Relaxed structures: PdSn4

In PdSn4, every Sn atom was replaced by Mg or Sb. Each began in the structure of PdSn4, and the atoms and the lattice relaxed within its symmetry.

PdSn4 (Ccce), relaxed in rev-vdW-DF2 (VASP):
{"group": "Ccce", "origin": 2, "cell": {"a": 6.492, "b": 11.571, "c": 6.477}, "sites": [["Pd", "4a", 0, 0.25, 0.25], ["Sn", "16i", 0.1682, 0.1242, 0.9204]]}

PdSn4 (Ccce), relaxed in r2SCAN+rVV10 (VASP):
{"group": "Ccce", "origin": 2, "cell": {"a": 6.443, "b": 11.52, "c": 6.42}, "sites": [["Pd", "4a", 0, 0.25, 0.25], ["Sn", "16i", 0.17, 0.1234, 0.9197]]}

PdSn4 (Ccce), relaxed in PBEsol (SIESTA):
{"group": "Ccce", "origin": 2, "cell": {"a": 6.458, "b": 11.5, "c": 6.446}, "sites": [["Pd", "4a", 0, 0.25, 0.25], ["Sn", "16i", 0.1678, 0.1236, 0.9207]]}

PdMg4 (Ccce), unstable to distortion according to a learned potential, relaxed in PBE (Quantum ESPRESSO):
{"group": "Ccce", "origin": 2, "cell": {"a": 6.227, "b": 11.53, "c": 6.245}, "sites": [["Mg", "16i", 0.1717, 0.1262, 0.933], ["Pd", "4a", 0, 0.25, 0.25]]}

PdMg4 (Ccce), unstable to distortion according to a learned potential, relaxed in rev-vdW-DF2 (VASP):
{"group": "Ccce", "origin": 2, "cell": {"a": 6.175, "b": 11.54, "c": 6.192}, "sites": [["Mg", "16i", 0.1728, 0.1259, 0.934], ["Pd", "4a", 0, 0.25, 0.25]]}

PdMg4 (Ccce), unstable to distortion according to a learned potential, relaxed in r2SCAN+rVV10 (VASP):
{"group": "Ccce", "origin": 2, "cell": {"a": 6.192, "b": 11.284, "c": 6.181}, "sites": [["Mg", "16i", 0.1695, 0.1269, 0.932], ["Pd", "4a", 0, 0.25, 0.25]]}

PdMg4 (Ccce), unstable to distortion according to a learned potential, relaxed in PBEsol (SIESTA):
{"group": "Ccce", "origin": 2, "cell": {"a": 6.213, "b": 11.173, "c": 6.295}, "sites": [["Mg", "16i", 0.1677, 0.1282, 0.9296], ["Pd", "4a", 0, 0.25, 0.25]]}

PdSb4 (Ccce), unstable to distortion according to a learned potential, relaxed in PBE (Quantum ESPRESSO):
{"group": "Ccce", "origin": 2, "cell": {"a": 6.458, "b": 12.07, "c": 6.576}, "sites": [["Pd", "4a", 0, 0.25, 0.25], ["Sb", "16i", 0.1714, 0.1217, 0.913]]}

PdSb4 (Ccce), unstable to distortion according to a learned potential, relaxed in rev-vdW-DF2 (VASP):
{"group": "Ccce", "origin": 2, "cell": {"a": 6.432, "b": 12.0, "c": 6.535}, "sites": [["Pd", "4a", 0, 0.25, 0.25], ["Sb", "16i", 0.1708, 0.1215, 0.9135]]}

PdSb4 (Ccce), unstable to distortion according to a learned potential, relaxed in r2SCAN+rVV10 (VASP):
{"group": "Ccce", "origin": 2, "cell": {"a": 6.344, "b": 12.018, "c": 6.554}, "sites": [["Pd", "4a", 0, 0.25, 0.25], ["Sb", "16i", 0.1776, 0.1196, 0.9057]]}

PdSb4 (Ccce), unstable to distortion according to a learned potential, relaxed in PBEsol (SIESTA):
{"group": "Ccce", "origin": 2, "cell": {"a": 6.412, "b": 11.923, "c": 6.503}, "sites": [["Pd", "4a", 0, 0.25, 0.25], ["Sb", "16i", 0.17, 0.1216, 0.9148]]}
